Relaxed structures: NpSeO5

Sheets with different numbers of (001) layers were taken from layered NpSeO5, stacked as in the bulk. Each sheet stands free in vacuum, and its atoms and in-plane lattice relaxed.

A sheet of NpSeO5 (P21/m), 1 layer, spin-polarized, relaxed in rVV10:
14
Lattice="9.4802 0 0 0 4.3355 0 0 0 16.5212" pbc="T T F"
Se 2.37 0.334 6.586
O 5.549 2.146 6.673
O 8.671 2.146 6.673
O 2.37 2.022 7.053
O 0.996 4.292 7.577
O 3.744 4.292 7.577
Np 0 2.168 8.261
Np 4.74 2.168 8.261
O 5.736 0.043 8.945
O 8.484 0.043 8.945
O 7.11 2.314 9.469
O 0.809 2.19 9.848
O 3.931 2.19 9.848
Se 7.11 4.002 9.935

A sheet of NpSeO5 (P21/m), 2 layers, spin-polarized, relaxed in rVV10 (doubtful: the run may have ended in a false, metastable or unconverged electronic or spin state):
28
Lattice="9.4619 0 0 0 4.2701 0 0 0 21.8493" pbc="T T F"
Se 2.365 0.186 6.566
O 5.6 1.999 6.718
O 8.592 1.999 6.718
O 2.365 1.872 7.008
O 0.993 4.096 7.572
O 3.738 4.096 7.572
Np 4.757 2.017 8.275
Np 9.436 2.017 8.275
O 5.71 4.221 9.021
O 8.483 4.221 9.021
O 7.096 2.18 9.445
O 0.883 2.029 9.814
O 3.848 2.029 9.814
Se 7.096 3.835 10.028
Se 2.365 0.711 11.821
O 5.614 2.516 12.036
O 8.579 2.516 12.036
O 2.365 2.365 12.404
O 0.979 0.325 12.828
O 3.752 0.325 12.828
Np 0.026 2.528 13.575
Np 4.705 2.528 13.575
O 5.724 0.449 14.278
O 8.469 0.449 14.278
O 7.096 2.674 14.841
O 0.87 2.547 15.131
O 3.861 2.547 15.131
Se 7.096 0.089 15.283
